Relaxed structures: SnPbAuI7

In SnPbAuI7, every Au atom was replaced by Sc, Y or In. Each began in the structure of SnPbAuI7, and the atoms and the lattice relaxed within its symmetry.

SnPbAuI7 (P1), relaxed in LDA (VASP):
10
Lattice="4.4097 0.0006 -0.0507 2.1185 6.8951 0.027 1.3019 2.6933 11.5864" pbc="T T T"
I 4.969 5.121 1.103
I 4.833 1.276 2.216
Pb 4.962 6.357 4.132
I 2.768 4.133 4.231
I 7.171 8.229 5.807
Sn 2.81 3.282 7.424
I 5.037 5.407 7.376
I 3.022 8.345 9.322
I 2.904 4.451 10.416
Au 3.443 9.586 11.606

SnPbAuI7 (P1), relaxed in rev-vdW-DF2 (CP2K):
10
Lattice="4.569 -0.0047 -0.0513 2.1876 7.2013 -0.0115 1.3481 2.7455 12.0575" pbc="T T T"
I 5.157 5.351 1.081
I 4.945 1.314 2.284
Pb 5.14 6.573 4.27
I 2.857 4.302 4.375
I 2.86 8.556 6.051
Sn 2.874 3.431 7.722
I 5.222 5.605 7.677
I 3.199 8.649 9.678
I 3 4.568 10.869
Au 3.561 9.942 12.034

SnPbScI7 (Cm), relaxed in PBEsol (our DFT code):
{"group": "Cm", "cell": {"a": 14.613, "b": 4.226, "c": 13.06, "beta": 109.88}, "sites": [["I", "2a", 0.0542, 0, 0.8026], ["I", "2a", 0.1501, 0.5, 0.081], ["I", "2a", 0.2329, 0.5, 0.6335], ["I", "2a", 0.2463, 0, 0.3745], ["I", "2a", 0.3684, 0, 0.9057], ["I", "2a", 0.4582, 0.5, 0.1876], ["I", "2a", 0.4842, 0.5, 0.4923], ["Pb", "2a", 0.3976, 0, 0.6351], ["Sc", "2a", 0.0097, 0, 0], ["Sn", "2a", 0.0983, 0.5, 0.3877]]}

SnPbScI7 (Cm), relaxed in rev-vdW-DF2 (CP2K):
{"group": "Cm", "cell": {"a": 14.502, "b": 4.329, "c": 13.181, "beta": 106.45}, "sites": [["I", "2a", 0.0601, 0, 0.8059], ["I", "2a", 0.1449, 0.5, 0.0744], ["I", "2a", 0.2308, 0.5, 0.6322], ["I", "2a", 0.2523, 0, 0.3605], ["I", "2a", 0.3632, 0, 0.91], ["I", "2a", 0.4471, 0.5, 0.1865], ["I", "2a", 0.4837, 0.5, 0.4941], ["Pb", "2a", 0.4052, 0, 0.6479], ["Sc", "2a", 0.0046, 0, 0.0024], ["Sn", "2a", 0.1081, 0.5, 0.3861]]}

SnPbYI7 (Cm), relaxed in PBEsol (our DFT code):
{"group": "Cm", "cell": {"a": 14.626, "b": 4.297, "c": 13.595, "beta": 110.63}, "sites": [["I", "2a", 0.0046, 0, 0.5038], ["I", "2a", 0.0376, 0, 0.7987], ["I", "2a", 0.15, 0.5, 0.0854], ["I", "2a", 0.2512, 0.5, 0.6264], ["I", "2a", 0.2572, 0, 0.3732], ["I", "2a", 0.3457, 0, 0.92], ["I", "2a", 0.4586, 0.5, 0.2022], ["Pb", "2a", 0.0987, 0.5, 0.3805], ["Sn", "2a", 0.3982, 0, 0.6113], ["Y", "2a", 0.4982, 0.5, 0.9986]]}

SnPbYI7 (Cm), relaxed in rev-vdW-DF2 (CP2K):
{"group": "Cm", "cell": {"a": 14.59, "b": 4.399, "c": 13.577, "beta": 108.21}, "sites": [["I", "2a", 0.011, 0, 0.5051], ["I", "2a", 0.0469, 0, 0.8027], ["I", "2a", 0.1467, 0.5, 0.0885], ["I", "2a", 0.2478, 0.5, 0.6321], ["I", "2a", 0.2651, 0, 0.3689], ["I", "2a", 0.3453, 0, 0.9225], ["I", "2a", 0.4474, 0.5, 0.201], ["Pb", "2a", 0.0985, 0.5, 0.3681], ["Sn", "2a", 0.3949, 0, 0.6132], ["Y", "2a", 0.4965, 0.5, 0.9979]]}

SnPbInI7 (Cm), relaxed in PBEsol (our DFT code):
{"group": "Cm", "cell": {"a": 14.475, "b": 4.316, "c": 12.596, "beta": 107.23}, "sites": [["I", "2a", 0.0555, 0, 0.7984], ["I", "2a", 0.1483, 0.5, 0.0915], ["I", "2a", 0.2313, 0.5, 0.6315], ["I", "2a", 0.2558, 0, 0.3698], ["I", "2a", 0.3605, 0, 0.9014], ["I", "2a", 0.4502, 0.5, 0.1964], ["I", "2a", 0.4925, 0.5, 0.4946], ["In", "2a", 0.0062, 0, 0.0008], ["Pb", "2a", 0.3941, 0, 0.6393], ["Sn", "2a", 0.1057, 0.5, 0.3763]]}

SnPbInI7 (Cm), relaxed in LDA (VASP):
{"group": "Cm", "cell": {"a": 14.045, "b": 4.277, "c": 12.316, "beta": 105.77}, "sites": [["I", "2a", 0.0589, 0, 0.7999], ["I", "2a", 0.1475, 0.5, 0.0958], ["I", "2a", 0.2297, 0.5, 0.6301], ["I", "2a", 0.2636, 0, 0.3665], ["I", "2a", 0.3547, 0, 0.9029], ["I", "2a", 0.4436, 0.5, 0.2001], ["I", "2a", 0.4971, 0.5, 0.4972], ["In", "2a", 0.0019, 0, 0.0012], ["Pb", "2a", 0.3951, 0, 0.64], ["Sn", "2a", 0.1079, 0.5, 0.3662]]}

SnPbInI7 (Cm), relaxed in rev-vdW-DF2 (CP2K):
{"group": "Cm", "cell": {"a": 14.549, "b": 4.421, "c": 12.896, "beta": 105.44}, "sites": [["I", "2a", 0.0573, 0, 0.7983], ["I", "2a", 0.1508, 0.5, 0.0809], ["I", "2a", 0.2283, 0.5, 0.6337], ["I", "2a", 0.2577, 0, 0.364], ["I", "2a", 0.3579, 0, 0.9075], ["I", "2a", 0.4482, 0.5, 0.1959], ["I", "2a", 0.4892, 0.5, 0.4943], ["In", "2a", 0.0067, 0, 0.0016], ["Pb", "2a", 0.3947, 0, 0.6461], ["Sn", "2a", 0.1091, 0.5, 0.3779]]}
